Relaxed structures: Pb5SnS3Se3

One point defect at a time was put into Pb5SnS3Se3: Sn-on-Se antisite (site 3 of 3); Sn-on-Pb antisite (site 2 of 5). The perfect cell has 24 atoms. Its lattice was held, and the atoms relaxed.

Pb5SnS3Se3 (Pm), relaxed in r2SCAN (VASP):
{"group": "Pm", "cell": {"a": 7.451, "b": 4.274, "c": 10.534, "beta": 90.39}, "sites": [["Pb", "1a", 0.0055, 0, 0.0009], ["Pb", "1a", 0.3321, 0, 0.6543], ["Pb", "1a", 0.6698, 0, 0.337], ["Pb", "1b", 0.5045, 0.5, 0.0013], ["Pb", "1b", 0.8432, 0.5, 0.6517], ["S", "1a", 0.3238, 0, 0.1859], ["S", "1a", 0.9959, 0, 0.5036], ["S", "1b", 0.4859, 0.5, 0.4947], ["Se", "1a", 0.6605, 0, 0.8404], ["Se", "1b", 0.1598, 0.5, 0.829], ["Se", "1b", 0.83, 0.5, 0.1713], ["Sn", "1b", 0.189, 0.5, 0.3298]]}

Pb5SnS3Se3 (Pm), relaxed in PBEsol (VASP):
{"group": "Pm", "cell": {"a": 7.327, "b": 4.225, "c": 10.36, "beta": 90.06}, "sites": [["Pb", "1a", 0.4955, 0, 0.008], ["Pb", "1a", 0.8345, 0, 0.6549], ["Pb", "1b", 0.0054, 0.5, 0.0027], ["Pb", "1b", 0.3328, 0.5, 0.6571], ["Pb", "1b", 0.661, 0.5, 0.3388], ["S", "1a", 0.4943, 0, 0.497], ["S", "1b", 0.0049, 0.5, 0.4924], ["S", "1b", 0.3285, 0.5, 0.1773], ["Se", "1a", 0.1664, 0, 0.8292], ["Se", "1a", 0.8375, 0, 0.1731], ["Se", "1b", 0.6665, 0.5, 0.8339], ["Sn", "1a", 0.1727, 0, 0.3357]]}

A neutral Sn-on-Se antisite (site 3 of 3) in Pb5SnS3Se3 (Pm), 24-atom cell, relaxed in r2SCAN (VASP):
24
Lattice="0 -8.5471 0 7.451 -4.2735 0.0257 0.0363 4.2735 10.5338" pbc="T T T"
Pb 0.008 -4.291 0.062
Pb 3.65 -2.137 0.077
Pb 0.008 0.018 0.062
Se 1.279 -2.137 1.808
S 4.947 -8.643 1.998
Sn 1.217 -6.41 2.003
S 4.947 -4.178 1.998
Sn 6.022 -10.684 3.142
Pb 2.464 -4.204 3.634
Pb 2.464 -0.07 3.634
Sn 6.053 -6.41 3.664
S 4.487 -2.137 5.06
S 3.861 -6.41 5.227
S 7.424 -8.423 5.368
S 7.424 -4.398 5.368
Pb 1.074 2.137 6.826
Pb 5.046 -8.528 6.914
Pb 5.046 -4.293 6.914
Pb 1.161 -2.137 6.906
Se 6.37 -6.41 8.724
Se 6.206 -2.137 8.714
Se 2.488 -4.308 8.862
Se 2.488 0.034 8.862
Pb 3.674 -2.137 10.351

A neutral Sn-on-Se antisite (site 3 of 3) in Pb5SnS3Se3 (Pm), 24-atom cell, relaxed in PBEsol (VASP):
24
Lattice="0 -8.4509 0 7.327 -4.2255 0.0038 0.0054 4.2255 10.3596" pbc="T T T"
Pb 7.295 -8.453 0.074
Pb 7.295 -4.223 0.074
Pb 3.643 -2.113 0.099
Se 1.198 -2.113 1.815
S 4.892 -8.525 1.903
Sn 1.2 -6.338 1.879
S 4.892 -4.151 1.903
Sn 5.965 -2.113 3.29
Sn 6.046 -6.338 3.542
Pb 2.474 -4.206 3.552
Pb 2.474 -0.02 3.552
S 4.104 -2.113 5.031
S 7.273 -8.387 5.144
S 7.273 -4.289 5.144
S 3.708 -6.338 5.183
Pb 1.169 -6.338 6.728
Pb 4.921 -8.441 6.812
Pb 4.921 -4.235 6.812
Pb 1.143 -2.113 6.779
Se 6.189 -6.338 8.567
Se 2.424 -4.248 8.644
Se 6.073 -2.113 8.576
Se 2.424 0.023 8.644
Pb 3.638 -2.113 10.259

A neutral Sn-on-Pb antisite (site 2 of 5) in Pb5SnS3Se3 (Pm), 24-atom cell, relaxed in r2SCAN (VASP):
24
Lattice="0 -8.5471 0 7.451 -4.2735 0.0257 0.0363 4.2735 10.5338" pbc="T T T"
Pb 7.365 -8.535 0.052
Pb 7.365 -4.285 0.052
Pb 3.701 -2.137 0.063
Se 1.337 -6.41 1.734
Se 1.285 -2.137 1.802
S 5.058 -8.59 1.99
S 5.058 -4.231 1.99
Sn 6.03 -6.41 3.493
Sn 6.041 -2.137 3.491
Pb 2.465 -4.276 3.554
Pb 2.465 0.002 3.554
S 3.877 -6.41 5.198
S 3.869 -2.137 5.201
S 0.072 -4.264 5.323
S 0.072 -0.009 5.323
Pb 4.997 -8.548 6.916
Pb 1.162 -6.41 6.873
Pb 4.997 -4.273 6.916
Pb 1.192 -2.137 6.875
Se 6.302 -2.137 8.725
Se 6.297 -6.41 8.753
Se 2.587 -4.228 8.901
Se 2.587 -0.045 8.901
Sn 3.63 -2.137 10.499

A neutral Sn-on-Pb antisite (site 2 of 5) in Pb5SnS3Se3 (Pm), 24-atom cell, relaxed in PBEsol (VASP):
24
Lattice="0 -8.4509 0 7.327 -4.2255 0.0038 0.0054 4.2255 10.3596" pbc="T T T"
Pb 7.276 -8.448 0.03
Sn 3.662 -6.338 0.049
Pb 7.276 -4.228 0.03
Pb 3.684 -2.113 0.072
S 4.924 -8.423 1.842
Se 1.239 -6.338 1.765
S 4.924 -4.253 1.842
Se 1.197 -2.113 1.798
Sn 6.024 -6.338 3.443
Sn 6.052 -2.113 3.45
Pb 2.475 -8.445 3.504
Pb 2.475 -4.232 3.504
S 7.316 -8.478 5.132
S 7.316 -4.199 5.132
S 3.735 -2.113 5.138
S 3.704 -6.338 5.162
Pb 4.889 -8.453 6.802
Pb 1.192 -6.338 6.796
Pb 4.889 -4.223 6.802
Pb 1.205 -2.113 6.766
Se 6.126 -6.338 8.59
Se 6.085 -2.113 8.622
Se 2.482 -4.187 8.687
Se 2.482 -0.038 8.687
